Crystal record: Ti2VMoS8 (P3m1)

This crystal was derived from Ti2ReMoS8 (P3m1; itself made from MoS2 by substitution) by replacing Re by V.

How was it computed?
We optimised the atoms and lattice with plane-wave PBE+D3(BJ) in GPAW, keeping the symmetry.

Computing times, on virtual CPUs of a shared server
Method | k-points | One run
PBE+D3(BJ) (GPAW) | 12×12×2 | 5.4 min on 8 CPUs
One run is the wall time to compute the 12-atom cell from scratch, at fixed geometry with those k-points, plus any analysis of its bands, orbitals and charges, which differs between methods.

The density of states is a broadened average over interpolated bands, and can be 20% or more from the value at the Fermi level itself. The formation energy's elemental references include the S8 molecule. The spins were started parallel, and another order may lie lower.

What does the calculation predict?
Method | Formation energy (eV/atom) | Spin moment per atom (μB) | Volume per atom (Å³) | Density of states within 0.4 eV of E_F (states/eV per atom)
PBE+D3(BJ) | −1.126 | 0.07 | 17.57 | 0.30

It has no band gap in PBE+D3(BJ), and the states at the Fermi level are mainly V d, S p and Ti d.

Where are the atoms?
data_Ti2VMoS8
_symmetry_space_group_name_H-M 'P3m1'
_symmetry_Int_Tables_number 156
_cell_length_a 3.222
_cell_length_b 3.222
_cell_length_c 23.451
_cell_angle_alpha 90
_cell_angle_beta 90
_cell_angle_gamma 120
loop_
_atom_site_label
_atom_site_fract_x
_atom_site_fract_y
_atom_site_fract_z
S1 0.6667 0.3333 0.311
S2 0.3333 0.6667 0.1896
S3 0.6667 0.3333 0.4423
S4 0.3333 0.6667 0.0595
S5 0.6667 0.3333 0.8081
S6 0.3333 0.6667 0.6881
S7 0.6667 0.3333 0.9381
S8 0.3333 0.6667 0.5631
Ti1 0.6667 0.3333 0.1244
Ti2 0.3333 0.6667 0.8732
Mo1 0.3333 0.6667 0.3767
V1 0.6667 0.3333 0.6258